Relaxed structures: Mn3SnGe2

In Mn3SnGe2, every Sn atom was replaced by Zn, Cd or Pb. Each began in the structure of Mn3SnGe2, and the atoms and the lattice relaxed within its symmetry.

Mn3SnGe2 (P6/mmm), spin-polarized, relaxed in LDA (our DFT code):
{"group": "P6/mmm", "cell": {"a": 5.166, "c": 3.859}, "sites": [["Ge", "2d", "1/3", "2/3", 0.5], ["Mn", "3f", 0, 0.5, 0], ["Sn", "1a", 0, 0, 0]]}

Mn3ZnGe2 (P6/mmm), spin-polarized, relaxed in LDA (our DFT code) (doubtful):
{"group": "P6/mmm", "cell": {"a": 4.869, "c": 3.95}, "sites": [["Ge", "2d", "1/3", "2/3", 0.5], ["Mn", "3f", 0, 0.5, 0], ["Zn", "1a", 0, 0, 0]]}

Mn3ZnGe2 (P6/mmm), spin-polarized, relaxed in r2SCAN (our DFT code) (doubtful):
{"group": "P6/mmm", "cell": {"a": 5.321, "c": 3.938}, "sites": [["Ge", "2d", "1/3", "2/3", 0.5], ["Mn", "3f", 0, 0.5, 0], ["Zn", "1a", 0, 0, 0]]}

Mn3CdGe2 (P6/mmm), spin-polarized, relaxed in LDA (our DFT code):
{"group": "P6/mmm", "cell": {"a": 5.197, "c": 3.807}, "sites": [["Cd", "1a", 0, 0, 0], ["Ge", "2d", "1/3", "2/3", 0.5], ["Mn", "3f", 0, 0.5, 0]]}

Mn3CdGe2 (P6/mmm), spin-polarized, relaxed in r2SCAN (our DFT code) (doubtful):
{"group": "P6/mmm", "cell": {"a": 5.644, "c": 3.805}, "sites": [["Cd", "1a", 0, 0, 0], ["Ge", "2d", "1/3", "2/3", 0.5], ["Mn", "3f", 0, 0.5, 0]]}

Mn3PbGe2 (P6/mmm), spin-polarized, relaxed in LDA (our DFT code):
{"group": "P6/mmm", "cell": {"a": 5.252, "c": 3.828}, "sites": [["Ge", "2d", "1/3", "2/3", 0.5], ["Mn", "3f", 0, 0.5, 0], ["Pb", "1a", 0, 0, 0]]}

Mn3ZnGe2 (P6/mmm), held on the lattice of Mn3SnGe2, spin-polarized, relaxed in PBEsol (VASP):
{"group": "P6/mmm", "cell": {"a": 5.223, "c": 3.913}, "sites": [["Ge", "2d", "1/3", "2/3", 0.5], ["Mn", "3f", 0, 0.5, 0], ["Zn", "1a", 0, 0, 0]]}

Mn3ZnGe2 (P6/mmm), held on the lattice of Mn3SnGe2, spin-polarized, relaxed in LDA (our DFT code):
{"group": "P6/mmm", "cell": {"a": 5.166, "c": 3.858}, "sites": [["Ge", "2d", "1/3", "2/3", 0.5], ["Mn", "3f", 0, 0.5, 0], ["Zn", "1a", 0, 0, 0]]}

Mn3ZnGe2 (P6/mmm), held on the lattice of Mn3SnGe2, spin-polarized, relaxed in r2SCAN (our DFT code) (doubtful):
{"group": "P6/mmm", "cell": {"a": 5.282, "c": 4.016}, "sites": [["Ge", "2d", "1/3", "2/3", 0.5], ["Mn", "3f", 0, 0.5, 0], ["Zn", "1a", 0, 0, 0]]}
